Relaxed structures: Mn2Sb

In Mn2Sb, every Mn atom was replaced by Fe, Cu or Hf. Each began in the structure of Mn2Sb, and the atoms and the lattice relaxed within its symmetry.

Mn2Sb (P4/nmm), spin-polarized, relaxed in rVV10 (VASP):
{"group": "P4/nmm", "origin": 2, "cell": {"a": 4.007, "c": 6.273}, "sites": [["Mn", "2a", 0.25, 0.75, 0], ["Mn", "2c", 0.25, 0.25, 0.7516], ["Sb", "2c", 0.25, 0.25, 0.2938]]}

Mn2Sb (P4/nmm), spin-polarized, relaxed in rSCAN (VASP):
{"group": "P4/nmm", "origin": 2, "cell": {"a": 4.142, "c": 6.537}, "sites": [["Mn", "2a", 0.25, 0.75, 0], ["Mn", "2c", 0.25, 0.25, 0.7056], ["Sb", "2c", 0.25, 0.25, 0.2787]]}

Fe2Sb (P4/nmm), spin-polarized, not the ground state, relaxed in PBE (Quantum ESPRESSO) (doubtful):
{"group": "P4/nmm", "origin": 2, "cell": {"a": 3.838, "c": 6.366}, "sites": [["Fe", "2a", 0.25, 0.75, 0], ["Fe", "2c", 0.25, 0.25, 0.7393], ["Sb", "2c", 0.25, 0.25, 0.3086]]}

Fe2Sb (P4/nmm), spin-polarized, not the ground state, relaxed in rVV10 (VASP):
{"group": "P4/nmm", "origin": 2, "cell": {"a": 3.831, "c": 6.39}, "sites": [["Fe", "2a", 0.25, 0.75, 0], ["Fe", "2c", 0.25, 0.25, 0.7457], ["Sb", "2c", 0.25, 0.25, 0.3097]]}

Fe2Sb (P4/nmm), spin-polarized, not the ground state, relaxed in rSCAN (VASP):
{"group": "P4/nmm", "origin": 2, "cell": {"a": 3.844, "c": 6.487}, "sites": [["Fe", "2a", 0.25, 0.75, 0], ["Fe", "2c", 0.25, 0.25, 0.7292], ["Sb", "2c", 0.25, 0.25, 0.3027]]}

Cu2Sb (P4/nmm), relaxed in rVV10 (VASP):
{"group": "P4/nmm", "origin": 2, "cell": {"a": 4.094, "c": 6.168}, "sites": [["Cu", "2a", 0.25, 0.75, 0], ["Cu", "2c", 0.25, 0.25, 0.7403], ["Sb", "2c", 0.25, 0.25, 0.3016]]}

Cu2Sb (P4/nmm), relaxed in rSCAN (VASP):
{"group": "P4/nmm", "origin": 2, "cell": {"a": 4.015, "c": 6.01}, "sites": [["Cu", "2a", 0.25, 0.75, 0], ["Cu", "2c", 0.25, 0.25, 0.7351], ["Sb", "2c", 0.25, 0.25, 0.2979]]}

Hf2Sb (P4/nmm), relaxed in PBE (Quantum ESPRESSO):
{"group": "P4/nmm", "origin": 2, "cell": {"a": 4.092, "c": 7.942}, "sites": [["Hf", "2a", 0.25, 0.75, 0], ["Hf", "2c", 0.25, 0.25, 0.6398], ["Sb", "2c", 0.25, 0.25, 0.274]]}

Hf2Sb (P4/nmm), relaxed in rVV10 (VASP):
{"group": "P4/nmm", "origin": 2, "cell": {"a": 4.135, "c": 7.945}, "sites": [["Hf", "2a", 0.25, 0.75, 0], ["Hf", "2c", 0.25, 0.25, 0.6439], ["Sb", "2c", 0.25, 0.25, 0.2763]]}

Hf2Sb (P4/nmm), relaxed in rSCAN (VASP):
{"group": "P4/nmm", "origin": 2, "cell": {"a": 4.059, "c": 7.92}, "sites": [["Hf", "2a", 0.25, 0.75, 0], ["Hf", "2c", 0.25, 0.25, 0.6377], ["Sb", "2c", 0.25, 0.25, 0.2729]]}
